Relaxed structures: LiCoO2

One point defect at a time was put into LiCoO2: Li vacancy; O vacancy; Li interstitial. The perfect cell has 28 atoms. Its lattice was held, and the atoms relaxed.

A neutral Li vacancy in LiCoO2 (R-3m), 28-atom cell, spin-polarized, relaxed in PBEsol (VASP):
{"group": "R-3", "cell": {"a": 7.448, "c": 13.797}, "sites": [["Co", "3b", 0, 0, 0.5], ["Co", "18f", 0.0479, 0.2372, 0.1653], ["Li", "18f", 0.0562, 0.2504, 0.6667], ["O", "6c", 0, 0, 0.2372], ["O", "18f", 0.0479, 0.238, 0.4279], ["O", "18f", 0.0501, 0.2436, 0.9034]]}

A neutral O vacancy in LiCoO2 (R-3m), 28-atom cell, relaxed in PBEsol (VASP):
{"group": "R3", "cell": {"a": 7.448, "c": 13.797}, "sites": [["Co", "3a", 0, 0, 0.4993], ["Co", "9b", 0.0487, 0.2386, 0.167], ["Co", "9b", 0.151, 0.7126, 0.5007], ["Li", "3a", 0, 0, 0.0033], ["Li", "9b", 0.0514, 0.2522, 0.6652], ["Li", "9b", 0.1384, 0.7079, 0.0012], ["O", "3a", 0, 0, 0.2396], ["O", "9b", 0.0476, 0.2344, 0.9045], ["O", "9b", 0.0485, 0.2411, 0.4269], ["O", "9b", 0.143, 0.7169, 0.7608], ["O", "9b", 0.1465, 0.716, 0.2393]]}

A neutral Li interstitial in LiCoO2 (R-3m), 28-atom cell, spin-polarized, relaxed in PBEsol (VASP):
{"group": "R3", "cell": {"a": 7.448, "c": 13.797}, "sites": [["Co", "3a", 0, 0, 0.0816], ["Co", "9b", 0.0507, 0.2401, 0.7386], ["Co", "9b", 0.1423, 0.7125, 0.0712], ["Li", "3a", 0, 0, 0.5727], ["Li", "3a", 0, 0, 0.9311], ["Li", "9b", 0.0341, 0.2336, 0.2403], ["Li", "9b", 0.0972, 0.7301, 0.5674], ["O", "3a", 0, 0, 0.3311], ["O", "3a", 0, 0, 0.8065], ["O", "9b", 0.0443, 0.236, 0.4778], ["O", "9b", 0.0469, 0.2318, 0.9994], ["O", "9b", 0.1387, 0.7134, 0.814], ["O", "9b", 0.148, 0.7198, 0.3324]]}
